Crystal record: KNa3O2 (P-4m2)

KNa3O2 was derived from KNa3Se2 (P-4m2) by replacing Se by O.

Method
VASP relaxed the cell in r2SCAN, with PBE PAW potentials (O, Na_pv, K_sv), a 520 eV cutoff, Gaussian smearing of 0.02 eV. That geometry also served for the hybrid HSE06 (VASP). A copy was also relaxed with PBEsol (VASP) and the machine-learned potential PET-OMat-S.

Computing times, on virtual CPUs of a shared Intel Xeon server
Method | k-points | One run
r2SCAN (VASP) | 6×6×5 | 69 s on 1 CPU
PBEsol (VASP) | 6×6×5 | 25 s on 1 CPU
r2SCAN+D4 (VASP) | 6×6×5 | 1.7 min on 1 CPU
DSH (VASP) | 4×4×3 | 2.1 min on 4 CPUs
HSE06 (VASP) | 4×4×3 | 3.3 min on 4 CPUs
HSE06+BSE (VASP) | 9×9×6 | 14 min on 16 CPUs
PET-OMat-S | n/a | under 1 s on 1 CPU
One run is the wall time to compute the 6-atom cell from scratch, at fixed geometry with those k-points, plus any analysis of its bands, orbitals and charges, which differs between methods. One run of DSH (VASP) leaves out the run for its permittivity. Semilocal runs correct the energies, forces and stresses of HSE06 (VASP) for a coarse k-mesh, and a single run's time leaves them out. The time of a method with +BSE in its name includes its semilocal bands and screening, but not the run whose gap it borrows.

A machine-learned potential finds that this structure, once disturbed, distorts and gains at least 23 meV per atom. The HSE06 k-mesh is coarse, which can put its gap about 0.05 eV off.

Structure
data_KNa3O2
_symmetry_space_group_name_H-M 'P-4m2'
_symmetry_Int_Tables_number 115
_cell_length_a 4.069
_cell_length_b 4.069
_cell_length_c 5.753
_cell_angle_alpha 90
_cell_angle_beta 90
_cell_angle_gamma 90
loop_
_atom_site_label
_atom_site_fract_x
_atom_site_fract_y
_atom_site_fract_z
Na1 0.5 0.5 0
Na2 0.5 0.5 0.5
Na3 0 0 0.5
K1 0 0 0
O1 0 0.5 0.2716

Properties
Property | r2SCAN | HSE06 | PBEsol | PET-OMat-S
Band gap (eV) | 2.27 | 3.18 | 1.68 | n/a
Formation energy (eV/atom) | −1.283 | n/a | −1.147 | n/a
Volume per atom (Å³) | 15.87 | n/a | 16.02 | 16.70
Mean static permittivity | n/a | n/a | 9.5 | n/a
Harmonic-mean electron mass (m_e) | 0.380 | 0.382 | 0.339 | n/a
Harmonic-mean hole mass (m_e) | 4.34 | 4.26 | n/a | n/a

In r2SCAN the gap is indirect; the valence edge is mainly O p; the conduction edge is mainly Na s and O s. The hybrid DSH in the program VASP disagrees on the band gap, giving 4.88 eV. HLE16 in the program VASP disagrees on the harmonic-mean electron mass, giving 0.517 m_e. Excitons were added by the Bethe-Salpeter equation (HSE06+BSE, in VASP), on r2SCAN bands moved rigidly to the gap of HSE06. In tests, such excitons' binding energies lay 10 to 90% above those of published calculations. The ions are held still. In a polar crystal their screening weakens the real binding, at times severalfold if it is well under 1 eV. The equation's k-mesh and limited bands can put its refractive index 5% off, or 10% near the absorption edge. HSE06's gap is often 1 to 3 eV too narrow in a wide-gap crystal, and about 1 eV in a thin film, which puts the excitons too low by as much, and an index up to 15% too high. In HSE06+BSE, the lowest direct exciton's binding energy is 0.73 eV, the lowest bright exciton's energy is 2.72 eV and the mean refractive index at 589 nm is 2.11. The binding energy counts from the smallest direct gap, and that exciton is bright.

Stability
At 0 K, PBEsol finds almost no stiffness against one strain.